Relaxed structures: Ca2SnO4

In Ca2SnO4, one Ca atom in 8 was replaced by Mn or Te. All runs used one cell of 28 atoms, in which the atoms and the lattice relaxed.

Ca2SnO4 (Pbam), relaxed in LDA+U (SIESTA):
{"group": "Pbam", "cell": {"a": 5.706, "b": 9.49, "c": 3.265}, "sites": [["Ca", "4g", 0.0736, 0.3176, 0], ["O", "4g", 0.2304, 0.0497, 0], ["O", "4h", 0.1377, 0.802, 0.5], ["Sn", "2b", 0, 0, 0.5]]}

Mn substituting for Ca in Ca2SnO4 (Pbam), 1 in 8, spin-polarized, relaxed in HSE06 (our DFT code):
28
Lattice="0 0 6.4805 5.6877 -0.0064 3.2403 -0.0108 9.736 0" pbc="T T T"
Sn 0.016 0.017 1.614
O 2.005 2.997 1.564
O 0.76 7.87 1.626
O 1.308 0.476 3.24
Ca 3.255 1.808 3.24
Ca 0.377 3.123 3.24
O 4.139 4.321 3.24
O 1.549 5.31 3.24
Ca 5.294 6.592 3.24
Ca 2.453 7.981 3.24
O 4.384 9.294 3.24
O 4.953 1.9 4.815
Sn 0.016 0.017 4.866
O 2.005 2.997 4.917
Sn 2.825 4.85 4.87
O 3.611 6.713 4.855
O 0.76 7.87 4.855
O 1.329 0.42 6.481
Ca 3.219 1.777 6.481
Mn 0.377 3.074 6.481
O 4.121 4.389 6.481
O 1.53 5.322 6.481
Ca 5.294 6.621 6.481
Ca 2.445 7.969 6.481
O 4.384 9.313 6.481
O 4.953 1.9 8.146
Sn 2.825 4.85 8.091
O 3.611 6.713 8.106

Mn substituting for Ca in Ca2SnO4 (Pbam), 1 in 8, spin-polarized, relaxed in PBEsol (our DFT code):
28
Lattice="0 0 6.4851 5.6758 -0.0077 3.2426 -0.013 9.6637 0" pbc="T T T"
Sn 0.018 0.019 1.614
O 1.991 2.948 1.562
O 0.761 7.785 1.626
O 1.322 0.479 3.243
Ca 3.256 1.793 3.243
Ca 0.382 3.102 3.243
O 4.151 4.275 3.243
O 1.532 5.278 3.243
Ca 5.274 6.541 3.243
Ca 2.438 7.919 3.243
O 4.357 9.218 3.243
O 4.942 1.914 4.813
Sn 0.018 0.019 4.871
O 1.991 2.948 4.923
Sn 2.818 4.811 4.874
O 3.606 6.686 4.859
O 0.761 7.785 4.859
O 1.347 0.412 6.485
Ca 3.212 1.768 6.485
Mn 0.371 3.071 6.485
O 4.126 4.348 6.485
O 1.505 5.276 6.485
Ca 5.275 6.571 6.485
Ca 2.433 7.91 6.485
O 4.36 9.239 6.485
Sn 2.818 4.811 8.096
O 3.606 6.686 8.111
O 4.942 1.914 8.157

Mn substituting for Ca in Ca2SnO4 (Pbam), 1 in 8, spin-polarized, relaxed in r2SCAN (our DFT code):
28
Lattice="0 0 6.4912 5.6943 -0.0068 3.2456 -0.0115 9.7094 0" pbc="T T T"
Sn 0.017 0.018 1.616
O 2.004 2.979 1.565
O 0.762 7.839 1.628
O 1.313 0.481 3.246
Ca 3.259 1.801 3.246
Ca 0.38 3.115 3.246
O 4.15 4.301 3.246
O 1.549 5.302 3.246
Ca 5.297 6.574 3.246
Ca 2.452 7.957 3.246
O 4.385 9.262 3.246
O 4.958 1.905 4.82
Sn 0.017 0.018 4.875
O 2.004 2.979 4.926
Sn 2.828 4.835 4.878
O 3.616 6.703 4.864
O 0.762 7.839 4.863
O 1.336 0.42 6.491
Ca 3.225 1.773 6.491
Mn 0.374 3.076 6.491
O 4.129 4.37 6.491
O 1.527 5.31 6.491
Ca 5.298 6.603 6.491
Ca 2.446 7.947 6.491
O 4.386 9.281 6.491
Sn 2.828 4.835 8.104
O 3.616 6.703 8.119
O 4.958 1.905 8.162

Mn substituting for Ca in Ca2SnO4 (Pbam), 1 in 8, spin-polarized, relaxed in r2SCAN+rVV10 (our DFT code):
28
Lattice="0 0 6.4757 5.6805 -0.0074 3.2379 -0.0125 9.6612 0" pbc="T T T"
Sn 0.017 0.018 1.612
O 1.999 2.957 1.562
O 0.759 7.794 1.624
O 1.312 0.48 3.238
Ca 3.252 1.789 3.238
Ca 0.382 3.1 3.238
O 4.143 4.28 3.238
O 1.542 5.278 3.238
Ca 5.281 6.541 3.238
Ca 2.443 7.918 3.238
O 4.371 9.213 3.238
O 4.946 1.902 4.809
Sn 0.017 0.018 4.864
O 1.999 2.957 4.913
Sn 2.821 4.81 4.866
O 3.606 6.675 4.853
O 0.759 7.794 4.852
O 1.336 0.42 6.476
Ca 3.221 1.763 6.476
Mn 0.374 3.069 6.476
O 4.12 4.346 6.476
O 1.517 5.278 6.476
Ca 5.282 6.568 6.476
Ca 2.438 7.909 6.476
O 4.373 9.232 6.476
O 4.946 1.902 8.143
Sn 2.821 4.81 8.085
O 3.606 6.675 8.099

Mn substituting for Ca in Ca2SnO4 (Pbam), 1 in 8, spin-polarized, relaxed in r2SCANh (our DFT code):
28
Lattice="0 0 6.4723 5.6818 -0.0066 3.2361 -0.0111 9.6931 0" pbc="T T T"
Sn 0.016 0.018 1.612
O 2.002 2.979 1.561
O 0.76 7.831 1.623
O 1.305 0.479 3.236
Ca 3.249 1.798 3.236
Ca 0.379 3.109 3.236
O 4.136 4.298 3.236
O 1.549 5.292 3.236
Ca 5.287 6.564 3.236
Ca 2.449 7.944 3.236
O 4.379 9.248 3.236
O 4.947 1.897 4.807
O 3.608 6.688 4.849
O 0.76 7.831 4.849
Sn 0.016 0.018 4.861
O 2.002 2.979 4.911
Sn 2.822 4.828 4.864
O 1.328 0.422 6.472
Ca 3.219 1.769 6.472
Mn 0.375 3.066 6.472
O 4.116 4.364 6.472
O 1.528 5.301 6.472
Ca 5.287 6.592 6.472
Ca 2.442 7.934 6.472
O 4.381 9.267 6.472
O 4.947 1.897 8.137
Sn 2.822 4.828 8.081
O 3.608 6.688 8.095

Mn substituting for Ca in Ca2SnO4 (Pbam), 1 in 8, spin-polarized, relaxed in LDA+U (SIESTA):
28
Lattice="0 0 6.4928 5.6599 -0.0081 3.2464 -0.0138 9.4857 0" pbc="T T T"
Sn 0.016 0.018 1.616
O 1.988 2.858 1.572
O 0.766 7.608 1.625
O 1.321 0.479 3.246
Ca 3.255 1.757 3.246
Ca 0.4 3.035 3.246
O 4.143 4.204 3.246
O 1.52 5.198 3.246
Ca 5.241 6.434 3.246
Ca 2.412 7.763 3.246
O 4.338 9.031 3.246
O 4.916 1.908 4.823
Sn 0.016 0.018 4.876
O 1.988 2.858 4.92
Sn 2.812 4.722 4.876
O 3.599 6.6 4.869
O 0.766 7.608 4.867
O 1.345 0.426 6.493
Ca 3.231 1.741 6.493
Mn 0.396 3.019 6.493
O 4.123 4.258 6.493
O 1.483 5.165 6.493
Ca 5.242 6.458 6.493
Ca 2.411 7.762 6.493
O 4.342 9.049 6.493
Sn 2.812 4.722 8.109
O 3.599 6.6 8.117
O 4.916 1.908 8.162

Te substituting for Ca in Ca2SnO4 (Pbam), 1 in 8, relaxed in HSE06 (our DFT code) (doubtful: the result may have an error that comes from the set-up or the analysis):
28
Lattice="0.0079 0.0447 6.5382 5.7996 0.0295 3.276 0.0122 9.8694 0.0676" pbc="T T T"
Te 0.237 3.532 0.697
O 2.098 3.074 1.656
Sn 2.879 5.026 1.702
O 0.816 7.947 1.679
Sn 0.048 9.829 1.664
O 1.316 0.45 3.238
Ca 3.313 1.749 3.201
O 4.183 4.567 3.255
Ca 5.379 6.841 3.319
Ca 2.482 8.085 3.324
O 1.624 5.463 3.356
O 4.508 9.385 3.354
Ca 0.351 3.223 3.693
O 2.347 3.082 4.793
O 5.09 1.942 4.89
O 0.768 7.994 4.93
Sn 2.921 4.979 4.976
O 3.695 6.842 4.954
O 1.321 0.387 6.494
Ca 3.159 1.839 6.481
O 4.524 9.394 6.498
O 1.61 5.496 6.58
Ca 5.403 6.757 6.572
Ca 2.518 8.129 6.563
O 4.162 4.55 6.676
O 4.83 1.775 8.049
O 3.683 6.934 8.221
Sn 5.781 9.892 8.199

Te substituting for Ca in Ca2SnO4 (Pbam), 1 in 8, relaxed in PBEsol (our DFT code) (doubtful: the result may have an error that comes from the set-up or the analysis):
28
Lattice="0.0147 0.0371 6.5548 5.7924 0.0238 3.2903 0.0092 9.7963 0.0569" pbc="T T T"
Te 0.239 3.524 0.664
O 2.112 3.023 1.679
Sn 2.874 4.983 1.699
O 0.819 7.862 1.678
Sn 0.045 9.755 1.665
Ca 3.322 1.719 3.221
O 1.334 0.454 3.252
O 4.2 4.545 3.26
Ca 5.359 6.801 3.326
Ca 2.469 8.018 3.327
O 1.613 5.429 3.358
O 4.487 9.294 3.36
Ca 0.37 3.17 3.638
O 2.333 3.034 4.795
O 5.053 1.923 4.936
O 0.779 7.905 4.937
Sn 2.917 4.936 4.981
O 3.691 6.813 4.968
O 1.34 0.382 6.517
Ca 3.164 1.827 6.507
O 4.508 9.301 6.525
O 1.588 5.452 6.587
Ca 5.392 6.695 6.586
Ca 2.515 8.067 6.577
O 4.172 4.495 6.68
O 4.829 1.781 8.08
O 3.687 6.893 8.234
Sn 5.777 9.811 8.222

Te substituting for Ca in Ca2SnO4 (Pbam), 1 in 8, relaxed in r2SCAN (our DFT code) (doubtful: the result may have an error that comes from the set-up or the analysis):
28
Lattice="0.0095 0.0395 6.5563 5.8133 0.0282 3.2865 0.0146 9.83 0.0601" pbc="T T T"
Te 0.228 3.529 0.678
O 2.107 3.051 1.672
Sn 2.885 5.002 1.698
O 0.825 7.905 1.681
Sn 0.051 9.789 1.665
Ca 3.325 1.736 3.215
O 1.32 0.461 3.252
O 4.193 4.539 3.258
Ca 5.393 6.816 3.324
Ca 2.489 8.048 3.329
O 1.632 5.451 3.36
O 4.518 9.337 3.361
Ca 0.363 3.188 3.667
O 2.346 3.059 4.802
O 5.087 1.937 4.919
O 0.778 7.95 4.937
Sn 2.927 4.957 4.984
O 3.713 6.821 4.963
O 1.328 0.386 6.517
Ca 3.168 1.832 6.505
O 4.535 9.345 6.515
O 1.621 5.496 6.587
Ca 5.419 6.722 6.585
Ca 2.527 8.09 6.577
O 4.174 4.511 6.687
O 4.841 1.775 8.076
O 3.702 6.905 8.239
Sn 5.797 9.849 8.22

Te substituting for Ca in Ca2SnO4 (Pbam), 1 in 8, relaxed in r2SCAN+rVV10 (our DFT code) (doubtful: the result may have an error that comes from the set-up or the analysis):
28
Lattice="0.0119 0.0354 6.5411 5.8037 0.0265 3.281 0.0152 9.7696 0.0543" pbc="T T T"
Te 0.228 3.51 0.665
O 2.098 3.024 1.669
Sn 2.878 4.969 1.689
O 0.826 7.85 1.674
Sn 0.052 9.73 1.658
O 1.319 0.463 3.246
Ca 3.32 1.724 3.211
O 4.181 4.497 3.244
Ca 5.384 6.77 3.313
Ca 2.486 8 3.318
O 1.629 5.416 3.351
O 4.51 9.276 3.352
Ca 0.369 3.165 3.647
O 2.337 3.03 4.794
O 5.077 1.93 4.913
O 3.712 6.782 4.946
O 0.781 7.893 4.921
Sn 2.925 4.923 4.969
O 1.328 0.385 6.505
Ca 3.171 1.816 6.493
O 4.527 9.286 6.5
O 1.625 5.469 6.565
Ca 5.412 6.673 6.566
Ca 2.524 8.035 6.558
O 4.169 4.47 6.667
O 4.837 1.77 8.064
O 3.703 6.862 8.217
Sn 5.791 9.787 8.201

Te substituting for Ca in Ca2SnO4 (Pbam), 1 in 8, relaxed in r2SCANh (our DFT code) (doubtful: the result may have an error that comes from the set-up or the analysis):
28
Lattice="0.0082 0.0394 6.5338 5.8015 0.0292 3.274 0.0164 9.8089 0.0599" pbc="T T T"
Te 0.227 3.516 0.681
O 2.094 3.049 1.66
Sn 2.879 4.992 1.691
O 0.824 7.893 1.675
Sn 0.052 9.769 1.659
O 1.311 0.46 3.239
Ca 3.314 1.737 3.201
O 4.176 4.519 3.246
O 1.632 5.437 3.349
Ca 5.387 6.797 3.311
Ca 2.488 8.033 3.317
O 4.515 9.323 3.349
Ca 0.36 3.187 3.667
O 2.341 3.056 4.789
O 5.086 1.938 4.894
O 3.709 6.802 4.942
O 0.775 7.938 4.919
Sn 2.923 4.947 4.967
O 1.318 0.386 6.495
Ca 3.163 1.826 6.48
O 4.529 9.331 6.489
O 1.629 5.488 6.564
Ca 5.411 6.708 6.561
Ca 2.523 8.069 6.553
O 4.162 4.501 6.665
O 4.83 1.768 8.047
O 3.696 6.886 8.212
Sn 5.786 9.829 8.191
